Relaxed structures: Ag2NiCr2Se6

One point defect at a time was put into Ag2NiCr2Se6: Ni-on-Cr antisite; Ag-on-Cr antisite; Se vacancy (site 2 of 2). The perfect cell has 33 atoms. Its lattice was held, and the atoms relaxed.

Ag2NiCr2Se6 (C2/m), spin-polarized, relaxed in r2SCAN:
{"group": "C2/m", "cell": {"a": 6.271, "b": 10.82, "c": 6.913, "beta": 106.31}, "sites": [["Ag", "4g", 0, 0.1724, 0], ["Cr", "4h", 0, 0.3318, 0.5], ["Ni", "2c", 0, 0, 0.5], ["Se", "4i", 0.2487, 0.5, 0.7049], ["Se", "8j", 0.224, 0.1607, 0.7096]]}

Ag2NiCr2Se6 (C2/m), spin-polarized, relaxed in PBEsol:
{"group": "C2/m", "cell": {"a": 6.07, "b": 10.566, "c": 6.973, "beta": 108.29}, "sites": [["Ag", "4g", 0, 0.1686, 0], ["Cr", "4h", 0, 0.3281, 0.5], ["Ni", "2c", 0, 0, 0.5], ["Se", "4i", 0.2447, 0, 0.2969], ["Se", "8j", 0.2393, 0.1616, 0.716]]}

A neutral Ni-on-Cr antisite in Ag2NiCr2Se6 (C2/m), 33-atom cell, spin-polarized, relaxed in r2SCAN:
33
Lattice="-1.6617 -5.4099 -6.533 -1.6617 5.4099 -6.533 9.3832 -5.4099 -0.6675" pbc="T T T"
Se 4.286 -3.68 -11.715
Se 1.12 -1.765 -11.497
Se -2.135 -0.067 -11.091
Ni 5.337 -5.422 -10.324
Cr 2.226 -3.592 -10.192
Ni -0.929 -1.8 -9.911
Se 6.405 -7.175 -8.992
Se 6.42 -3.661 -9.039
Se 3.437 -5.388 -8.85
Se 3.287 -1.743 -8.854
Se 0.143 -3.574 -8.705
Se 0.278 -0.067 -8.731
Ag 7.699 -1.852 -7.184
Ag 4.594 -7.273 -6.978
Ag 4.594 -3.527 -6.978
Ag 1.488 -1.852 -6.772
Ag 1.36 1.791 -6.762
Ag -1.555 -3.619 -6.527
Se 5.751 -5.388 -5.106
Se 5.901 -1.743 -5.102
Se 2.768 -3.661 -4.917
Se 2.599 -0.009 -4.888
Se -0.364 -1.72 -4.713
Se -0.338 1.836 -4.583
Cr 6.993 -7.227 -3.847
Cr 6.961 -3.592 -3.764
Ni 3.85 -5.422 -3.632
Cr 3.856 -1.817 -3.576
Cr 0.733 -3.565 -3.378
Ni 0.733 0.016 -3.378
Se 8.25 -5.419 -2.535
Se 4.901 -3.68 -2.241
Se 1.83 -1.72 -2.042

A neutral Ni-on-Cr antisite in Ag2NiCr2Se6 (C2/m), 33-atom cell, spin-polarized, relaxed in PBEsol:
33
Lattice="-1.469 -5.283 -6.5112 -1.469 5.283 -6.5112 9.0646 -5.283 -0.8611" pbc="T T T"
Se 4.295 -3.581 -11.892
Se 1.181 -1.768 -11.471
Se -1.88 -0.024 -11.058
Ni 5.355 -5.289 -10.455
Cr 2.413 -3.527 -10.246
Ni -0.693 -1.755 -9.91
Se 6.498 -7.051 -9.211
Se 6.452 -3.561 -9.175
Se 3.577 -5.296 -8.907
Se 3.439 -1.717 -8.925
Se 0.495 -0.024 -8.763
Se 0.406 -3.476 -8.712
Ag 7.563 -1.788 -7.336
Ag 4.574 -7.107 -7.085
Ag 4.574 -3.412 -7.085
Ag 1.585 -1.788 -6.834
Ag 1.452 1.736 -6.781
Ag -1.369 -3.547 -6.529
Se 5.571 -5.296 -5.263
Se 5.71 -1.717 -5.246
Se 2.696 -3.561 -4.995
Se 2.568 -0.025 -4.929
Se -0.338 -1.672 -4.774
Se -0.322 1.807 -4.597
Cr 6.825 -7.088 -4.02
Cr 6.735 -3.527 -3.925
Ni 3.793 -5.289 -3.715
Cr 3.792 -1.805 -3.639
Cr 0.776 -3.387 -3.399
Ni 0.776 -0.001 -3.399
Se 8.049 -5.308 -2.73
Se 4.853 -3.581 -2.278
Se 1.89 -1.672 -2.024

A neutral Ag-on-Cr antisite in Ag2NiCr2Se6 (C2/m), 33-atom cell, spin-polarized, relaxed in r2SCAN:
33
Lattice="-1.6617 -5.4099 -6.533 -1.6617 5.4099 -6.533 9.3832 -5.4099 -0.6675" pbc="T T T"
Se 4.246 -3.678 -11.718
Se 1.245 -1.778 -11.624
Se -2.238 0.087 -11.192
Ni 5.31 -5.395 -10.327
Cr 2.209 -3.603 -10.203
Ag -0.929 -1.783 -9.911
Se 6.408 -3.661 -9.047
Se 6.281 -7.188 -8.865
Se 3.42 -5.363 -8.86
Se 3.279 -1.746 -8.871
Se 0.244 -3.729 -8.626
Se 0.38 0.087 -8.629
Ag 7.698 -1.886 -7.176
Ag 4.594 -7.246 -6.978
Ag 4.594 -3.512 -6.978
Ag 1.49 -1.886 -6.78
Ag 1.398 1.845 -6.724
Ag -1.594 -3.565 -6.565
Se 5.767 -5.363 -5.096
Se 5.909 -1.746 -5.085
Se 2.78 -3.661 -4.909
Se 2.595 -0.042 -4.888
Se -0.369 -1.737 -4.719
Se -0.44 1.68 -4.662
Cr 6.984 -7.23 -3.856
Cr 6.979 -3.603 -3.753
Ni 3.878 -5.395 -3.629
Cr 3.865 -1.82 -3.567
Cr 0.733 -3.559 -3.378
Ni 0.733 -0.035 -3.378
Se 8.254 -5.452 -2.535
Se 4.941 -3.678 -2.239
Se 1.835 -1.737 -2.037

A neutral Ag-on-Cr antisite in Ag2NiCr2Se6 (C2/m), 33-atom cell, spin-polarized, relaxed in PBEsol:
33
Lattice="-1.469 -5.283 -6.5112 -1.469 5.283 -6.5112 9.0646 -5.283 -0.8611" pbc="T T T"
Se 4.258 -3.595 -11.887
Se 1.37 -1.737 -11.717
Se -1.944 0.129 -11.218
Ni 5.37 -5.253 -10.499
Cr 5.307 -1.821 -10.529
Cr 2.359 -3.482 -10.3
Ag -0.693 -1.796 -9.91
Se 6.435 -3.557 -9.181
Se 6.309 -7.02 -8.964
Se 3.558 -5.218 -8.993
Se 3.394 -1.718 -8.926
Se 0.563 -3.698 -8.621
Se 0.559 0.129 -8.603
Ag 4.574 -6.982 -7.085
Ag 4.574 -3.456 -7.085
Ag 1.522 -1.837 -6.829
Ag 1.42 1.802 -6.703
Ag -1.337 -3.48 -6.606
Ag -1.438 3.445 -6.481
Se 5.59 -5.218 -5.178
Se 5.754 -1.718 -5.245
Se 2.713 -3.557 -4.99
Se 2.565 -0.073 -4.929
Se -0.369 -1.702 -4.746
Se -0.48 1.585 -4.688
Cr 6.789 -3.482 -3.871
Ni 3.778 -5.253 -3.672
Cr 3.842 -1.821 -3.641
Cr 0.776 -3.426 -3.399
Ni 0.776 -0.062 -3.399
Se 8.052 -5.356 -2.73
Se 4.89 -3.595 -2.284
Se 1.922 -1.702 -2.052

A neutral Se vacancy (site 2 of 2) in Ag2NiCr2Se6 (C2/m), 33-atom cell, spin-polarized, relaxed in r2SCAN:
32
Lattice="-1.6617 -5.4099 -6.533 -1.6617 5.4099 -6.533 9.3832 -5.4099 -0.6675" pbc="T T T"
Se 4.305 -3.602 -11.545
Se 1.156 -1.684 -11.392
Se -2.134 0.087 -11.097
Ni 5.35 -5.381 -10.341
Cr 2.232 -3.538 -10.058
Cr -0.895 -1.773 -9.87
Se 6.454 -7.029 -8.999
Se 3.549 -5.303 -8.774
Ag 6.639 -3.705 -8.824
Se 3.316 -1.677 -8.738
Se 0.335 0.064 -8.581
Se 0.194 -3.607 -8.526
Ag 4.61 -3.393 -7.005
Ag 4.647 -7.318 -6.924
Ag 1.425 -1.769 -6.668
Ag 1.449 1.993 -6.695
Ag -1.637 -3.674 -6.457
Se 5.864 -1.761 -5.184
Se 5.766 -5.328 -5.068
Se 2.856 -3.597 -4.909
Se 2.632 0.061 -4.81
Se -0.35 -1.695 -4.566
Se -0.316 1.763 -4.623
Cr 6.963 -7.086 -3.758
Cr 7.018 -3.518 -3.789
Ni 3.896 -5.334 -3.568
Cr 3.91 -1.753 -3.558
Cr 0.899 -3.549 -3.435
Ni 0.759 0.053 -3.299
Se 8.254 -5.342 -2.488
Se 4.987 -3.6 -2.237
Se 1.847 -1.725 -2.012

A neutral Se vacancy (site 2 of 2) in Ag2NiCr2Se6 (C2/m), 33-atom cell, spin-polarized, relaxed in PBEsol:
32
Lattice="-1.469 -5.283 -6.5112 -1.469 5.283 -6.5112 9.0646 -5.283 -0.8611" pbc="T T T"
Se 4.307 -3.512 -11.594
Se 1.29 -1.666 -11.468
Se -1.833 0.118 -11.071
Ni 5.381 -5.281 -10.467
Cr 5.236 -1.662 -10.277
Cr 2.341 -3.395 -10.065
Cr -0.645 -1.794 -9.894
Se 6.501 -6.895 -9.145
Ag 6.818 -3.582 -9.089
Se 3.611 -5.254 -8.909
Se 3.36 -1.609 -8.691
Se 0.473 0.093 -8.628
Se 0.425 -3.512 -8.482
Ag 7.545 -8.761 -7.251
Ag 4.791 -3.39 -7.254
Ag 4.7 -7.122 -7.023
Ag 1.516 1.869 -6.724
Ag 1.363 -1.681 -6.632
Se 5.724 -1.723 -5.329
Se 5.618 -5.237 -5.156
Se 2.856 -3.512 -5.185
Se 2.575 0.098 -4.828
Se -0.305 1.708 -4.641
Se -0.392 -1.67 -4.501
Cr 6.835 -3.431 -3.921
Ni 3.784 -5.184 -3.665
Cr 3.84 -1.779 -3.716
Cr 1.092 -3.415 -3.609
Ni 0.772 0.072 -3.289
Se 8.043 -5.205 -2.61
Se 4.897 -3.495 -2.325
Se 1.916 -1.709 -2.089
